Relaxed structures from a DFT study of interstitial As in MgO (Fm-3m)

They can include metastable forms and reference structures, such as a clean host or a free molecule. Learned potentials proposed many of the starting structures, and made any amorphous part.

A periodic cell (AsMg80O80, atomic moments summing to 0.7 μB), relaxed in r2SCAN:
161
Lattice="-4.204 8.408 8.408 -8.408 8.408 -4.204 -4.204 -8.408 8.408" pbc="T T T"
O -8.441 8.323 -2.186
Mg -8.419 6.27 -2.129
O -6.31 6.315 -2.088
Mg -2.179 2.106 -0.079
O -4.233 2.107 -0.032
Mg -8.411 4.192 0.001
O -6.305 4.198 0.002
Mg -4.204 4.208 0.001
O -8.412 6.24 -0.005
Mg -6.291 6.282 0.011
Mg -8.442 8.186 0.011
O -9.109 9.82 0.8
O -2.193 2.073 2.012
Mg -6.318 0.01 2.098
O -4.247 -0.007 2.076
Mg -2.156 -0.05 2.09
O -10.502 2.104 2.092
Mg -8.405 2.108 2.101
O -6.317 2.106 2.089
Mg -4.245 2.096 2.064
Mg -10.517 4.205 2.101
O -8.41 4.191 2.106
Mg -6.304 4.198 2.105
O -4.199 4.197 2.101
Mg -8.409 6.248 2.149
O -10.517 6.29 2.098
O -6.281 6.268 2.107
Mg -6.32 8.371 2.133
Mg -10.458 8.468 2.071
Mg -10.546 12.606 2.131
O -8.336 8.211 2.261
O -10.708 10.593 2.265
Mg -8.345 10.592 2.32
O -2.256 -0.149 4.123
Mg -6.319 -2.102 4.213
O -4.252 -2.137 4.199
Mg -2.152 -2.146 4.201
O -10.519 0.004 4.197
Mg -8.414 0.013 4.219
O -6.324 -0.001 4.205
Mg -4.254 -0.043 4.199
Mg -10.478 2.109 4.172
O -8.394 2.103 4.191
Mg -6.318 2.103 4.195
O -4.271 2.102 4.189
Mg -2.326 2.074 4.198
O -10.514 4.201 4.193
Mg -8.411 4.197 4.219
O -6.312 4.201 4.203
Mg -4.231 4.219 4.203
O -2.115 4.224 4.218
Mg -10.509 6.315 4.194
O -8.411 6.256 4.25
Mg -6.315 6.299 4.208
O -4.21 6.309 4.201
O -10.514 8.414 4.215
Mg -8.411 8.365 4.237
O -6.291 8.405 4.23
Mg -10.562 10.52 4.24
O -10.518 12.64 4.239
O -8.412 10.524 4.258
Mg -12.779 1.941 5.898
O -10.427 2.109 6.246
O -12.609 4.297 6.242
O -8.413 -4.192 6.316
Mg -6.309 -4.19 6.301
O -4.212 -4.195 6.293
Mg -8.415 -2.091 6.319
O -6.316 -2.098 6.31
Mg -4.199 -2.083 6.3
Mg -10.526 0.024 6.321
O -8.406 0.004 6.32
Mg -6.307 -0.003 6.311
O -4.224 0.003 6.299
Mg -8.372 2.107 6.283
O -6.311 2.103 6.306
Mg -4.262 2.107 6.345
Mg -10.519 4.202 6.316
O -8.393 4.201 6.315
Mg -6.31 4.212 6.305
O -4.24 4.226 6.301
O -10.511 6.327 6.305
Mg -8.411 6.3 6.308
O -6.309 6.308 6.304
Mg -4.213 6.293 6.292
Mg -12.608 6.352 6.269
O -12.617 8.422 6.301
Mg -10.517 8.416 6.298
O -8.413 8.41 6.307
Mg -6.313 8.398 6.297
Mg -12.624 10.514 6.313
O -10.525 10.519 6.309
Mg -8.431 10.516 6.299
O -12.617 12.608 6.309
Mg -10.518 12.622 6.316
As -12.391 2.328 8.052
O -4.215 -6.315 8.26
Mg -4.206 8.334 8.331
O -6.306 -4.206 8.396
Mg -4.198 -4.164 8.371
O -8.4 -2.11 8.415
Mg -6.298 -2.105 8.407
O -4.206 -2.08 8.388
O -10.494 -0.012 8.431
Mg -8.37 -0.038 8.417
O -6.3 -0.01 8.414
Mg -4.197 0.009 8.391
O -8.294 2.1 8.432
Mg -6.288 2.103 8.426
O -6.299 4.212 8.409
Mg -4.212 4.203 8.406
O -10.394 4.331 8.423
Mg -8.357 4.261 8.408
O -8.381 6.34 8.405
Mg -6.304 6.307 8.396
O -4.206 6.285 8.384
O -12.618 6.434 8.421
Mg -10.461 6.368 8.401
Mg -12.615 8.446 8.405
O -10.513 8.429 8.4
Mg -8.413 8.414 8.395
O -6.307 8.412 8.383
Mg -14.708 10.515 8.419
O -12.614 10.517 8.41
Mg -10.52 10.516 8.397
Mg -10.171 2.112 8.516
O -4.253 2.109 8.454
Mg -12.605 4.555 8.508
Mg -6.285 -4.212 10.515
Mg -8.405 -2.113 10.514
O -6.308 -2.093 10.516
O -8.405 0 10.514
Mg -6.301 0.003 10.511
O -6.301 2.103 10.536
Mg -10.492 4.235 10.511
O -8.4 4.202 10.519
Mg -6.306 4.202 10.511
O -14.715 6.316 10.51
O -10.525 6.328 10.516
Mg -8.418 6.307 10.511
O -6.32 6.271 10.485
Mg -14.716 8.417 10.505
O -12.619 8.429 10.519
O -10.462 2.105 10.564
Mg -8.355 2.102 10.572
O -12.616 4.264 10.562
Mg -12.621 6.37 10.568
Mg -6.343 -2.06 12.612
Mg -8.415 -0.005 12.612
O -6.316 0.015 12.612
Mg -10.492 2.1 12.645
O -8.401 2.104 12.627
O -10.525 4.205 12.615
Mg -8.422 4.208 12.616
O -6.314 4.195 12.614
Mg -14.722 6.311 12.625
O -12.622 6.331 12.635
Mg -12.626 4.244 12.654
O -8.407 -0.015 14.694
O -10.526 2.106 14.698
Mg -8.405 2.104 14.678

A periodic cell (AsMg80O80, charge +2, atomic moments summing to 0.8 μB), relaxed in r2SCAN:
161
Lattice="-4.204 8.408 8.408 -8.408 8.408 -4.204 -4.204 -8.408 8.408" pbc="T T T"
Mg -8.405 6.204 -2.102
O -6.276 6.251 -2.085
O -8.438 8.227 -2.127
Mg -2.315 1.962 -0.211
O -4.261 2.086 -0.029
Mg -8.399 4.174 0.005
O -6.303 4.185 0.007
Mg -4.228 4.183 0.01
O -8.397 6.255 0.02
Mg -6.284 6.252 0.025
O -10.474 8.409 -0.007
Mg -8.411 8.229 0.168
O -4.224 -0.016 2.097
Mg -2.164 -0.022 2.097
O -10.492 2.101 2.092
Mg -8.396 2.09 2.106
O -6.316 2.093 2.107
Mg -4.274 2.093 2.104
O -2.282 2.096 2.102
Mg -10.471 4.201 2.06
O -8.403 4.189 2.114
Mg -6.324 4.194 2.117
O -4.261 4.228 2.113
O -10.5 6.307 2.098
Mg -8.403 6.262 2.146
O -6.314 6.298 2.115
Mg -10.517 8.414 2.117
O -8.401 8.387 2.143
Mg -6.292 8.389 2.147
O -10.514 10.508 2.105
Mg -10.511 12.61 2.115
Mg -8.415 10.511 2.19
Mg -12.475 4.418 3.992
Mg -6.3 -2.107 4.2
O -4.197 -2.094 4.19
Mg -2.107 -2.124 4.194
O -10.509 -0.002 4.25
Mg -8.383 -0.008 4.203
O -6.301 -0.012 4.212
Mg -4.212 0.002 4.195
Mg -10.489 2.101 4.151
O -8.399 2.091 4.214
Mg -6.307 2.093 4.209
O -4.223 2.103 4.212
Mg -2.165 2.105 4.218
O -10.501 4.214 4.197
Mg -8.399 4.192 4.221
O -6.315 4.197 4.219
Mg -4.25 4.204 4.244
O -2.116 4.216 4.213
O -8.403 6.297 4.219
Mg -6.308 6.292 4.217
O -4.204 6.301 4.211
Mg -10.474 6.35 4.207
Mg -12.604 8.429 4.201
O -10.503 8.416 4.206
Mg -8.404 8.398 4.221
O -6.301 8.394 4.209
O -12.61 10.507 4.204
Mg -10.526 10.509 4.205
O -8.414 10.507 4.211
Mg -12.608 12.598 4.201
O -10.501 12.603 4.212
O -12.605 14.701 4.208
O -4.187 -4.177 6.249
O -8.376 -4.227 6.329
Mg -6.287 -4.22 6.274
Mg -8.355 -2.154 6.316
O -6.281 -2.133 6.327
Mg -4.19 -2.054 6.253
Mg -10.332 -0.181 6.311
O -8.356 -0.032 6.326
Mg -6.281 -0.009 6.311
O -4.195 0.007 6.292
O -10.332 2.131 6.281
Mg -8.312 2.098 6.315
O -6.288 2.096 6.315
Mg -4.208 2.101 6.313
O -8.402 4.2 6.318
Mg -6.301 4.205 6.321
O -4.202 4.2 6.313
Mg -10.494 4.263 6.308
O -12.61 4.383 6.31
O -10.499 6.323 6.308
Mg -8.4 6.301 6.315
O -6.302 6.296 6.312
Mg -4.2 6.293 6.311
Mg -12.607 6.375 6.316
O -12.61 8.417 6.31
Mg -10.512 8.411 6.31
O -8.406 8.402 6.309
Mg -6.305 8.364 6.268
Mg -12.608 10.504 6.31
O -10.517 10.503 6.299
Mg -8.456 10.497 6.26
O -12.605 12.588 6.308
Mg -10.502 12.584 6.309
As -12.106 1.593 6.812
O -4.197 -6.314 8.232
O -8.374 -2.138 8.422
Mg -6.286 -2.077 8.419
O -4.189 -2.044 8.378
O -10.466 -0.047 8.446
Mg -8.356 -0.023 8.435
O -6.289 -0.001 8.415
O -8.362 2.089 8.432
Mg -6.282 2.1 8.423
O -10.517 4.165 8.408
Mg -8.386 4.211 8.414
O -6.299 4.198 8.414
Mg -12.618 4.264 8.428
O -12.617 6.322 8.426
Mg -10.515 6.306 8.416
O -8.414 6.293 8.412
Mg -6.303 6.29 8.412
O -14.709 8.414 8.421
Mg -12.609 8.412 8.422
O -10.52 8.397 8.412
Mg -8.457 8.364 8.405
O -6.317 8.394 8.398
Mg -4.203 8.385 8.352
Mg -14.694 10.504 8.411
O -12.606 10.502 8.414
Mg -10.531 10.495 8.404
O -14.703 12.605 8.4
O -6.198 -4.311 8.511
Mg -14.717 6.35 8.451
O -12.648 2.131 8.579
Mg -10.335 2.103 8.579
Mg -4.999 -5.51 9.713
Mg -8.452 -2.06 10.527
O -6.332 -2.046 10.522
O -8.405 0.006 10.524
Mg -6.299 0.018 10.526
O -6.293 2.099 10.521
O -12.613 4.205 10.519
Mg -10.512 4.213 10.529
O -8.409 4.194 10.509
Mg -6.303 4.191 10.51
O -14.71 6.307 10.526
Mg -12.609 6.308 10.527
O -10.513 6.295 10.511
Mg -8.414 6.293 10.509
O -6.306 6.293 10.51
Mg -14.704 8.406 10.515
O -12.613 8.402 10.527
Mg -10.519 8.394 10.515
Mg -6.518 -3.991 10.646
O -10.495 2.091 10.551
Mg -8.363 2.1 10.553
Mg -8.399 -0.007 12.62
Mg -10.505 2.095 12.612
O -8.397 2.099 12.612
Mg -12.607 4.206 12.617
O -10.505 4.202 12.611
Mg -8.399 4.208 12.593
Mg -14.709 6.279 12.608
O -12.605 6.299 12.63
O -8.404 -0.017 14.702
O -10.532 2.088 14.661
Mg -8.394 2.094 14.651

A periodic cell (AsMg80O80, charge +4, atomic moments summing to 0.9 μB), relaxed in r2SCAN:
161
Lattice="-4.204 8.408 8.408 -8.408 8.408 -4.204 -4.204 -8.408 8.408" pbc="T T T"
Mg -8.401 6.209 -2.106
O -6.302 6.282 -2.093
O -8.381 8.321 -2.122
Mg -9.397 9.515 -1.118
O -4.215 2.093 -0.002
Mg -2.197 2.108 -0.043
Mg -8.403 4.168 -0.005
O -6.298 4.186 0.001
Mg -4.214 4.199 -0.015
O -8.394 6.241 0.011
Mg -6.248 6.228 0.003
O -10.475 8.438 -0.044
Mg -8.184 8.132 0.265
Mg -2.373 -0.278 1.878
O -4.265 -0.017 2.08
O -10.514 2.104 2.075
Mg -8.376 2.096 2.062
O -6.317 2.097 2.097
Mg -4.287 2.104 2.088
O -2.176 2.128 2.077
Mg -10.492 4.213 2.061
O -8.41 4.188 2.11
Mg -6.314 4.199 2.095
O -4.22 4.206 2.1
O -10.501 6.318 2.086
O -6.31 6.314 2.096
Mg -10.513 8.409 2.136
Mg -8.403 6.241 2.164
O -8.395 8.395 2.158
O -10.518 10.523 2.155
Mg -8.408 10.512 2.19
Mg -10.513 12.666 2.177
Mg -10.348 2.102 4.041
Mg -6.315 -2.106 4.204
O -4.194 -2.09 4.18
Mg -2.105 -2.148 4.197
O -10.526 0.036 4.227
Mg -8.39 -0.016 4.203
O -6.312 -0.005 4.202
Mg -4.247 -0.003 4.196
O -8.385 2.103 4.216
Mg -6.315 2.1 4.196
O -4.257 2.115 4.204
O -10.515 4.201 4.207
Mg -8.376 4.211 4.197
O -6.313 4.212 4.2
Mg -4.271 4.262 4.201
O -12.602 6.338 4.199
Mg -10.494 6.346 4.19
O -8.407 6.301 4.22
Mg -6.304 6.315 4.21
O -4.201 6.316 4.199
O -10.506 8.416 4.203
Mg -8.401 8.411 4.232
O -6.292 8.411 4.223
Mg -10.517 10.515 4.233
O -8.399 10.51 4.225
Mg -12.609 12.59 4.21
O -10.506 12.614 4.22
O -12.513 2.197 4.257
Mg -2.369 2.328 4.467
As -12.287 2.429 5.983
O -10.563 2.198 6.213
O -12.516 4.155 6.208
O -8.391 -4.21 6.315
Mg -6.309 -4.198 6.284
O -4.191 -4.204 6.273
Mg -8.388 -2.12 6.304
O -6.294 -2.101 6.305
Mg -4.2 -2.062 6.259
Mg -10.466 -0.11 6.302
O -8.428 0.023 6.305
Mg -6.303 -0.008 6.303
O -4.189 0.013 6.282
Mg -8.3 2.1 6.307
O -6.298 2.097 6.308
O -8.383 4.197 6.303
Mg -6.292 4.202 6.299
O -4.191 4.198 6.293
Mg -10.348 4.37 6.301
O -10.516 6.336 6.299
Mg -8.371 6.34 6.301
O -6.291 6.307 6.302
Mg -4.195 6.299 6.293
Mg -12.609 6.427 6.297
O -12.618 8.43 6.299
Mg -10.517 8.432 6.295
O -8.399 8.415 6.305
Mg -6.294 8.411 6.294
Mg -12.614 10.509 6.303
O -10.505 10.508 6.305
Mg -8.416 10.515 6.294
O -12.612 12.59 6.305
Mg -10.504 12.589 6.306
Mg -4.263 2.101 6.369
Mg -4.197 -4.037 8.24
O -6.259 -4.222 8.423
O -8.394 -2.111 8.405
Mg -6.312 -2.079 8.398
O -10.486 0.01 8.394
Mg -8.391 -0.005 8.409
O -6.308 0.002 8.398
Mg -4.206 0.021 8.402
O -8.437 2.1 8.378
Mg -6.306 2.096 8.422
O -4.21 2.1 8.413
O -14.7 4.232 8.39
O -10.533 4.185 8.365
Mg -8.395 4.195 8.414
O -6.308 4.183 8.394
Mg -6.304 6.227 8.354
O -12.613 6.285 8.376
Mg -10.521 6.323 8.413
O -8.408 6.305 8.401
O -4.203 6.281 8.408
Mg -4.19 8.299 8.37
Mg -12.618 8.419 8.404
O -10.529 8.404 8.398
Mg -8.483 8.405 8.351
O -6.285 8.418 8.385
O -12.614 10.505 8.403
Mg -10.524 10.508 8.392
O -12.593 2.126 8.481
Mg -10.473 2.107 8.512
Mg -12.607 4.248 8.511
Mg -6.406 -4.159 10.497
Mg -8.411 -2.088 10.505
O -6.276 -2.121 10.499
O -8.402 -0.003 10.506
Mg -6.31 0.012 10.504
O -10.519 2.093 10.528
Mg -8.398 2.098 10.518
O -6.317 2.096 10.5
O -12.621 4.201 10.531
Mg -10.518 4.199 10.534
O -8.429 4.186 10.496
Mg -6.31 4.166 10.502
Mg -8.481 6.235 10.502
O -6.32 6.239 10.489
O -14.712 6.314 10.517
Mg -12.614 6.319 10.526
O -10.532 6.289 10.502
Mg -14.705 8.396 10.489
O -12.622 8.407 10.512
Mg -10.542 8.398 10.502
Mg -10.454 -0.004 10.582
Mg -6.306 -2.083 12.609
Mg -8.391 -0.004 12.609
O -6.304 -0.005 12.607
Mg -10.507 2.105 12.621
O -8.406 2.098 12.59
Mg -6.295 2.097 12.586
Mg -12.607 4.207 12.633
O -10.506 4.203 12.614
Mg -8.406 4.202 12.59
O -6.307 4.197 12.601
Mg -14.701 6.287 12.619
O -12.616 6.309 12.622
Mg -8.394 2.106 14.597
O -8.394 0.027 14.738
O -10.469 2.107 14.739

A periodic cell (AsMg39O39, charge -1), relaxed in r2SCAN:
79
Lattice="-6.306 4.204 6.306 -6.306 -6.306 4.204 6.306 4.204 6.306" pbc="T T T"
O -2.134 -2.119 2.089
O -0.155 -0.075 2.111
Mg -2.174 -0.027 2.103
Mg -4.216 -4.202 3.98
O -4.201 -1.976 4.116
Mg -2.136 -2.075 4.187
O -2.136 0.025 4.197
Mg -0.046 0.03 4.236
Mg -4.218 0.053 4.176
O -4.229 2.12 4.198
Mg -2.16 2.143 4.258
O -0.137 2.108 4.302
Mg 2.102 2.095 4.387
Mg -6.629 -4.256 6.336
As -4.375 -4.039 6.278
O -6.369 -2.045 6.289
O -2.027 -1.967 6.298
Mg -4.151 -1.791 6.329
Mg -6.369 0.037 6.266
O -0.007 0.026 6.32
O -4.222 0.103 6.301
Mg -2.075 0.059 6.291
O -6.316 2.126 6.328
Mg -4.223 2.114 6.298
O -2.151 2.071 6.299
O 2.108 2.128 6.338
O -4.246 4.161 6.27
Mg -0.043 2.14 6.354
Mg -2.103 4.214 6.463
O -1.656 3.777 8.335
O -8.43 -2.089 8.408
Mg -6.308 -2.116 8.398
Mg -2.126 -2.065 8.428
Mg -8.393 -0.026 8.389
O -6.325 0.015 8.382
Mg -4.243 0.05 8.435
O -2.14 0.001 8.387
Mg -0.019 -0.015 8.384
Mg -2.073 1.991 8.415
O 0.127 1.974 8.404
Mg -6.387 2.062 8.415
O -4.255 2.072 8.425
Mg 2.114 2.104 8.382
Mg -4.471 4 8.387
Mg 0.131 4.175 8.406
O 2.115 4.24 8.383
O -4.204 -1.959 8.483
O -3.138 5.233 8.654
Mg -2.15 4.264 10.257
O -0.135 -0.005 10.425
O -6.25 -2.074 10.477
Mg -4.206 -2.052 10.506
O -2.132 -2.071 10.531
Mg -0.046 -2.069 10.492
O -8.363 0.027 10.468
Mg -6.3 -0.005 10.48
O -4.227 0.049 10.523
Mg -2.159 0.02 10.486
O -6.337 2.103 10.51
Mg -4.224 2.118 10.54
O -2.142 2.091 10.518
Mg -0.006 2.106 10.49
O 0.025 4.247 10.517
Mg -0.004 6.33 10.537
O -4.311 4.148 10.61
O -2.037 6.414 10.602
O -6.257 0.046 12.609
Mg -4.226 0.04 12.611
O -2.218 0.018 12.62
Mg -8.191 0.239 12.578
O -4.217 2.115 12.628
Mg -6.265 2.178 12.608
Mg -2.139 2.17 12.583
Mg -4.204 4.209 12.618
O -2.124 4.237 12.598
Mg -2.093 6.32 12.614
O -6.305 2.122 14.703
Mg -4.202 2.084 14.707
O -4.181 4.173 14.661

A periodic cell (AsMg39O39, atomic moments summing to 0.7 μB), relaxed in r2SCAN:
79
Lattice="-6.306 4.204 6.306 -6.306 -6.306 4.204 6.306 4.204 6.306" pbc="T T T"
O -2.081 -2.123 2.122
O -0.034 -0.199 2.052
Mg -2.079 -0.006 2.119
As 0.969 2.006 3.025
Mg -4.168 -4.216 4.087
O -4.201 -2.086 4.16
Mg -2.081 -2.126 4.196
Mg -4.189 -0.001 4.187
O -2.121 -0.025 4.197
Mg -0.01 -0.041 4.223
O -4.213 2.096 4.207
Mg -2.205 2.104 4.209
O -0.33 2.115 4.512
Mg 2.532 2.084 4.592
Mg -6.853 -3.765 5.746
O -3.84 -4.193 5.959
O -6.419 -1.922 6.172
Mg -4.152 -2.114 6.264
O -2.048 -2.087 6.29
Mg -6.282 0.031 6.278
O -4.192 -0.019 6.28
Mg -2.094 0.014 6.28
O 0.02 -0.011 6.314
O -6.262 2.079 6.305
Mg -4.203 2.097 6.322
Mg -6.271 4.198 6.315
O -4.194 4.184 6.279
Mg 2.097 4.22 6.335
O -2.173 2.105 6.366
Mg -0.031 2.111 6.389
O 2.139 2.111 6.42
O -8.438 -2.081 8.378
Mg -6.322 -2.117 8.411
Mg -2.037 -2.085 8.368
Mg -8.377 -0.001 8.4
O -6.277 -0.021 8.377
Mg -4.209 -0.013 8.356
O -2.101 -0.004 8.355
Mg 0.007 -0.007 8.357
Mg -6.268 2.048 8.434
O -4.18 2.075 8.425
Mg -2.103 2.092 8.399
O 0.011 2.115 8.388
Mg 2.14 2.11 8.416
Mg -4.148 4.156 8.392
O -2.054 4.178 8.416
Mg 0.023 4.22 8.38
O 2.109 4.205 8.402
O -4.112 -2.058 8.461
Mg -2.236 -0.053 10.343
O -0.012 -0.001 10.334
O -8.309 -0.011 10.424
Mg 0.049 2.214 10.386
Mg -8.398 -2.104 10.496
O -6.286 -2.09 10.519
O -2.086 -2.105 10.501
Mg -6.281 -0.008 10.472
O -4.225 -0.002 10.48
O -2.055 2.026 10.513
O -6.282 2.086 10.523
Mg -4.192 2.078 10.52
Mg -2.035 4.168 10.502
O 0.028 4.234 10.46
O -1.944 6.311 10.526
Mg 0.056 6.312 10.511
O -4.051 4.064 10.627
Mg -8.273 -0.009 12.565
O -6.267 0.002 12.591
Mg -4.237 -0.002 12.601
O -2.264 -0.001 12.573
Mg -6.282 2.103 12.602
O -4.218 2.092 12.634
Mg -2.206 2.233 12.63
Mg -4.205 4.185 12.648
O -2.093 4.265 12.62
Mg -1.969 6.322 12.723
O -6.283 2.097 14.7
Mg -4.215 2.096 14.717
O -4.189 4.2 14.691

A periodic cell (AsMg39O39, charge +5), relaxed in HSE06:
79
Lattice="-6.306 4.204 6.306 -6.306 -6.306 4.204 6.306 4.204 6.306" pbc="T T T"
O -2.052 -2.118 2.073
O 0.081 0.281 2.07
Mg -1.158 0.925 3.307
O 0.086 2.159 3.922
Mg -4.075 -4.183 4.108
O -4.196 -2.11 4.197
Mg -2.076 -2.119 4.205
Mg -4.215 0.014 4.201
O -4.217 2.148 4.176
Mg 2.216 2.133 4.236
O -2.195 -0.088 4.295
Mg 0.411 -0.288 4.458
Mg -2.38 2.468 4.489
As -6.114 -4.044 6.15
O -8.108 -4.164 6.259
O -4.353 -4.156 6.254
O -6.236 -2.284 6.253
O -2.058 -2.107 6.299
Mg -4.074 -1.988 6.28
O -4.2 0.032 6.306
Mg -2.078 0.021 6.324
O 0.057 0.042 6.289
Mg -6.262 0.109 6.289
O -2.056 2.14 6.329
O 2.131 2.122 6.284
O -6.282 2.153 6.327
Mg -4.225 2.117 6.364
Mg 0.04 2.133 6.39
Mg 3.942 3.934 8.055
Mg 0.019 0.02 8.306
O -4.189 -2.1 8.354
Mg -2.069 -2.085 8.373
O -8.372 -2.011 8.379
Mg -6.269 -2.025 8.432
Mg -8.352 0.023 8.393
O -6.262 -0.012 8.373
Mg -4.164 0.007 8.387
O -2.046 0.023 8.395
Mg -6.269 2.008 8.407
O -4.191 2.13 8.417
Mg -2.065 2.118 8.408
O 0.026 2.098 8.414
Mg 2.082 2.072 8.412
Mg -4.089 4.165 8.391
O -2.065 4.248 8.404
Mg 0.026 4.229 8.391
O 2.095 4.229 8.377
Mg -4.239 -2.083 10.416
O -2.058 -2.083 10.422
Mg -2.109 0.005 10.424
Mg 0.037 2.206 10.418
O -10.476 -2.069 10.505
O -6.287 -2.114 10.472
O -8.366 0.027 10.521
Mg -6.263 0.005 10.497
O -4.146 -0.013 10.514
Mg -4.083 2.031 10.489
O -6.248 2.077 10.476
O -2.028 2.084 10.511
O -4.069 4.229 10.492
Mg -2.033 4.215 10.484
O 0.036 4.225 10.522
O -2.063 6.323 10.464
Mg 0.025 6.326 10.495
Mg -8.359 -2.012 10.571
O 0.073 0.034 10.694
Mg -2.05 6.265 12.522
Mg -8.274 0.025 12.608
O -6.27 0.009 12.598
Mg -4.273 0.014 12.591
Mg -6.283 2.062 12.644
O -4.161 2.108 12.587
Mg -2.115 2.177 12.582
O -2.019 4.207 12.596
Mg -4.08 4.239 12.655
O -6.279 2.159 14.709
Mg -4.244 2.19 14.688
O -4.193 4.23 14.705
Mg -6.26 2.068 16.74

A periodic cell (AsMg39O39, charge +4, net moment 1 μB), relaxed in HSE06:
79
Lattice="-6.306 4.204 6.306 -6.306 -6.306 4.204 6.306 4.204 6.306" pbc="T T T"
O -2.081 -2.151 2.078
O 0.059 -0.044 2.084
Mg -0.981 1.114 3.098
Mg -4.009 -4.189 4.048
O -4.168 -2.088 4.196
Mg -2.044 -2.1 4.183
Mg -4.184 0.039 4.18
O -2.05 0.041 4.171
O -4.23 2.144 4.217
O 0.061 2.145 4.238
Mg 2.169 2.123 4.277
Mg 0.274 -0.253 4.434
Mg -2.338 2.353 4.455
As -5.952 -3.878 5.989
O -4.247 -4.098 6.207
O -6.179 -2.172 6.202
O -2.034 -2.077 6.285
Mg -4.007 -1.928 6.288
O -4.16 0.044 6.282
Mg -2.043 0.047 6.316
O 0.049 0.009 6.323
Mg -6.262 0.093 6.281
O -6.289 2.114 6.307
Mg 0.033 2.127 6.339
O 2.146 2.114 6.306
Mg -6.274 4.13 6.279
Mg -4.22 2.116 6.357
O -2.088 2.14 6.35
Mg 3.973 3.949 8.171
Mg 0.019 0.009 8.325
O -8.375 -2.056 8.388
O -4.186 -2.104 8.352
Mg -2.064 -2.085 8.401
Mg -8.338 0 8.37
O -6.263 -0.024 8.359
Mg -4.171 0.009 8.395
O -2.049 0.01 8.418
Mg -6.275 2.047 8.411
O -4.176 2.094 8.418
Mg -2.078 2.106 8.408
O 0.02 2.1 8.388
Mg 2.088 2.069 8.386
Mg -4.138 4.124 8.405
O -2.089 4.247 8.413
Mg 0.02 4.24 8.379
O 2.079 4.197 8.388
Mg -6.275 -2.06 8.476
Mg 0.028 2.269 10.354
O -10.489 -2.054 10.522
O -6.288 -2.091 10.505
Mg -4.226 -2.088 10.455
O -2.065 -2.087 10.473
O -8.346 0.019 10.512
Mg -6.261 0.005 10.502
O -4.181 -0.014 10.495
Mg -2.156 0.001 10.47
Mg -4.129 2.046 10.498
O -6.255 2.057 10.507
O -2.034 2.087 10.513
O -4.131 4.223 10.494
Mg -2.065 4.219 10.49
O 0.033 4.238 10.507
O -2.089 6.326 10.473
Mg 0.019 6.321 10.504
Mg -8.366 -2.045 10.565
O 0.128 0.099 10.589
Mg -8.279 0.025 12.609
O -6.267 0.01 12.616
Mg -4.23 0.008 12.602
O -2.133 0.035 12.579
O -4.192 2.12 12.598
Mg -2.163 2.135 12.591
Mg -4.118 4.22 12.639
O -2.034 4.182 12.586
Mg -2.063 6.262 12.553
Mg -6.269 2.064 12.654
O -6.286 2.144 14.741
Mg -4.235 2.155 14.701
O -4.183 4.214 14.691

A periodic cell (AsMg39O39, charge +3), relaxed in HSE06:
79
Lattice="-6.306 4.204 6.306 -6.306 -6.306 4.204 6.306 4.204 6.306" pbc="T T T"
O -2.092 -2.165 2.077
O 0.029 -0.164 2.106
Mg -0.881 1.207 3.003
Mg -3.994 -4.182 4.034
O -2.003 0.083 4.132
O -4.136 -2.058 4.173
Mg -2.034 -2.097 4.175
Mg -4.176 0.046 4.172
O -4.237 2.139 4.235
Mg 2.136 2.121 4.279
Mg 0.208 -0.231 4.423
O 0.033 2.119 4.359
Mg -2.311 2.29 4.434
As -5.893 -3.816 5.925
O -4.154 -4.043 6.157
O -6.126 -2.078 6.151
O -2.024 -2.058 6.285
Mg -3.992 -1.916 6.282
O 0.046 -0.008 6.346
Mg -6.259 0.068 6.271
O -4.138 0.052 6.277
Mg -2.033 0.054 6.323
O -6.293 2.093 6.3
Mg 0.026 2.122 6.349
O 2.153 2.111 6.314
Mg -6.278 4.124 6.312
Mg -4.219 2.114 6.355
O -2.106 2.138 6.362
Mg 4 3.969 8.23
O -8.375 -2.08 8.389
O -4.185 -2.105 8.359
Mg -2.064 -2.087 8.415
Mg -8.336 -0.015 8.359
O -6.264 -0.036 8.357
Mg -4.172 0.004 8.401
O -2.053 0.005 8.432
Mg 0.025 0.007 8.354
Mg -6.283 2.036 8.414
O -4.174 2.081 8.422
Mg -2.089 2.103 8.415
O 0.016 2.112 8.378
Mg 2.098 2.073 8.379
Mg -4.174 4.122 8.409
O -2.103 4.242 8.416
Mg 0.012 4.244 8.377
O 2.072 4.185 8.388
Mg -6.275 -2.092 8.479
Mg 0.033 2.284 10.339
O -10.495 -2.054 10.527
O -6.29 -2.082 10.517
Mg -4.22 -2.091 10.473
O -2.064 -2.086 10.495
O -8.335 0.012 10.495
Mg -6.266 -0.001 10.502
O -4.194 -0.015 10.49
Mg -2.161 0.001 10.503
O 0.181 0.156 10.493
O -6.261 2.048 10.527
Mg -4.152 2.052 10.503
O -2.042 2.088 10.517
O -4.157 4.222 10.494
Mg -2.08 4.221 10.492
O 0.027 4.25 10.489
O -2.101 6.326 10.48
Mg 0.011 6.32 10.511
Mg -8.373 -2.061 10.561
Mg -8.306 0.03 12.605
O -6.28 0.011 12.622
Mg -4.24 0.002 12.609
O -2.244 0.01 12.606
O -4.203 2.121 12.603
Mg -2.167 2.104 12.594
Mg -4.133 4.213 12.633
O -2.042 4.172 12.581
Mg -2.069 6.263 12.567
Mg -6.271 2.069 12.659
Mg -4.23 2.137 14.706
O -4.168 4.205 14.68
O -6.288 2.132 14.755
